Relaxed structures: HfMoCN

In HfMoCN, one Mo atom in 9 (6-fold site) was replaced by Ru or W. All runs used one cell of 36 atoms, in which the atoms and the lattice relaxed.

Ru substituting for Mo (6-fold site) in HfMoCN (P3), 1 in 9, relaxed in PBEsol (VASP):
{"group": "R3", "cell": {"a": 9.108, "c": 17.465}, "sites": [["C", "9b", 0.0758, 0.8791, 0.5001], ["C", "9b", 0.0775, 0.8793, 0.8337], ["C", "9b", 0.0862, 0.8864, 0.1664], ["Hf", "9b", 0.0005, 0.6661, 0.7496], ["Hf", "9b", 0.0005, 0.3359, 0.3338], ["Hf", "9b", 0.0019, 0.6708, 0.2506], ["Mo", "3a", 0, 0, 0.0855], ["Mo", "3a", 0, 0, 0.4197], ["Mo", "3a", 0, 0, 0.5807], ["Mo", "3a", 0, 0, 0.7532], ["Mo", "3a", 0, 0, 0.914], ["Mo", "9b", 0.0043, 0.3349, 0.4994], ["N", "9b", 0.0642, 0.871, 0.6668], ["N", "9b", 0.0668, 0.8724, 0.0002], ["N", "9b", 0.07, 0.8756, 0.333], ["Ru", "3a", 0, 0, 0.2461]]}

W substituting for Mo (6-fold site) in HfMoCN (P3), 1 in 9, relaxed in PBEsol (VASP):
{"group": "R3", "cell": {"a": 9.113, "c": 17.501}, "sites": [["C", "9b", 0.0776, 0.8806, 0.5003], ["C", "9b", 0.079, 0.8817, 0.1665], ["C", "9b", 0.079, 0.8815, 0.8334], ["Hf", "9b", 0.0001, 0.3336, 0.6666], ["Hf", "9b", 0.0002, 0.6668, 0.416], ["Hf", "9b", 0.0008, 0.6671, 0.9173], ["Mo", "3a", 0, 0, 0.0862], ["Mo", "3a", 0, 0, 0.2472], ["Mo", "3a", 0, 0, 0.4193], ["Mo", "3a", 0, 0, 0.7532], ["Mo", "3a", 0, 0, 0.9138], ["Mo", "9b", 0.0001, 0.3332, 0.5], ["N", "9b", 0.0656, 0.8726, 0.6664], ["N", "9b", 0.0659, 0.8721, 0], ["N", "9b", 0.0665, 0.8725, 0.3333], ["W", "3a", 0, 0, 0.5806]]}
